Computed properties of Ti5TaPt6 (Cmmm)

This crystal was derived from Ti5TaCo6 (Cmmm) by replacing Co by Pt.

VASP relaxed the cell in r2SCAN, with PBE PAW potentials (Ti_sv, Ta_pv, Pt), a 450 eV cutoff, Gaussian smearing of 0.1 eV. That geometry also served for BEEF-vdW (VASP). A copy was also relaxed with PBEsol (VASP) and the machine-learned potential PET-OMat-S.

Computing times, on virtual CPUs of a shared Intel Xeon server
Method | k-points | One run
r2SCAN (VASP) | 8×8×5 | 5.4 min on 16 CPUs
PBEsol (VASP) | 8×8×5 | 3 min on 4 CPUs
BEEF-vdW (VASP) | 8×8×5 | 5 min on 4 CPUs
PET-OMat-S | n/a | under 1 s on 1 CPU
One run is the wall time to compute the 12-atom cell from scratch, at fixed geometry with those k-points, plus any analysis of its bands, orbitals and charges, which differs between methods.

The cell's proportions changed by 38% as it relaxed. BEEF-vdW is a GGA with nonlocal correlation for dispersion forces, fitted with surface chemistry in mind. The density of states is a broadened average over interpolated bands, and can be 20% or more from the value at the Fermi level itself.

Formation energy (eV/atom): r2SCAN gives −0.920, PBEsol gives −0.884, PET-OMat-S gives −0.856
Volume per atom (Å³): r2SCAN gives 15.44, PBEsol gives 15.09, PET-OMat-S gives 15.67
Bulk modulus (GPa): PET-OMat-S gives 195
Density of states within 0.4 eV of E_F (states/eV per atom): r2SCAN gives 0.87, PBEsol gives 0.88, BEEF-vdW gives 0.94

It has no band gap in r2SCAN, and the states at the Fermi level are mainly Ti d.

At 0 K, PET-OMat-S finds no imaginary vibration in a supercell of 48 atoms.

data_Ti5TaPt6
_symmetry_space_group_name_H-M 'Cmmm'
_symmetry_Int_Tables_number 65
_cell_length_a 3.966
_cell_length_b 11.91
_cell_length_c 7.847
_cell_angle_alpha 90
_cell_angle_beta 90
_cell_angle_gamma 90
loop_
_atom_site_label
_atom_site_fract_x
_atom_site_fract_y
_atom_site_fract_z
Ti1 0 0 0
Ti2 0 0.3338 0
Ti3 0 0.3341 0.5
Pt1 0 0.5 0.2463
Pt2 0 0.1672 0.2483
Ta1 0 0 0.5